Relaxed structures: LuCu5

One point defect at a time was put into strained LuCu5: Lu-on-Cu antisite (6-fold site); Cu vacancy (16-fold site); Lu vacancy. The perfect cell has 24 atoms. Its lattice was held, and the atoms relaxed.

LuCu5 (I-4m2), under -2% of biaxial strain in the (001) plane, relaxed in PBEsol (VASP):
{"group": "I-4m2", "cell": {"a": 4.776, "c": 6.998}, "sites": [["Cu", "2c", 0, 0.5, 0.25], ["Cu", "8i", 0, 0.247, 0.6253], ["Lu", "2a", 0, 0, 0]]}

A neutral Lu-on-Cu antisite (6-fold site) in LuCu5 (I-4m2), under -2% of biaxial strain in the (001) plane, 24-atom cell, relaxed in PBEsol (VASP):
24
Lattice="4.7757 -4.7757 0 4.7757 4.7757 0 0 -4.7757 6.9978" pbc="T T T"
Lu 4.776 -4.713 0.181
Cu 2.39 -1.217 0.862
Cu 7.162 -1.217 0.862
Cu 2.308 1.204 0.875
Cu 7.243 1.204 0.875
Cu 4.776 2.376 1.699
Cu 4.776 -2.356 1.795
Cu 3.588 0.047 2.503
Cu 5.964 0.047 2.503
Cu 3.585 -4.803 2.668
Cu 5.966 -4.803 2.668
Lu 2.291 -2.442 3.426
Lu 7.26 -2.442 3.426
Cu 4.776 1.306 4.296
Cu 4.776 -5.922 4.416
Cu 4.776 -3.625 4.39
Lu 4.776 -1.115 4.421
Cu 2.431 -4.758 5.266
Cu 7.12 -4.758 5.266
Cu 3.559 -7.181 6.082
Cu 5.993 -7.181 6.082
Cu 3.556 -2.46 6.209
Cu 5.995 -2.46 6.209
Lu 4.776 -4.815 6.992

A neutral Cu vacancy (16-fold site) in LuCu5 (I-4m2), under -2% of biaxial strain in the (001) plane, 24-atom cell, relaxed in PBEsol (VASP):
{"group": "I-42m", "cell": {"a": 6.754, "c": 13.996}, "sites": [["Cu", "2b", 0, 0, 0.5], ["Cu", "4d", 0, 0.5, 0.25], ["Cu", "8i", 0.1251, 0.1251, 0.6871], ["Cu", "8i", 0.1293, 0.1293, 0.1902], ["Cu", "16j", 0.1232, 0.3714, 0.5631], ["Lu", "8i", 0.2464, 0.2464, 0.8753]]}

A neutral Lu vacancy in LuCu5 (I-4m2), under -2% of biaxial strain in the (001) plane, 24-atom cell, relaxed in PBEsol (VASP):
{"group": "I-42m", "cell": {"a": 6.754, "c": 13.996}, "sites": [["Cu", "8i", 0.1213, 0.1213, 0.8152], ["Cu", "8i", 0.1246, 0.1246, 0.3129], ["Cu", "8i", 0.2452, 0.2452, 0.1222], ["Cu", "16j", 0.1211, 0.372, 0.9383], ["Lu", "2b", 0, 0, 0.5], ["Lu", "4d", 0, 0.5, 0.25]]}
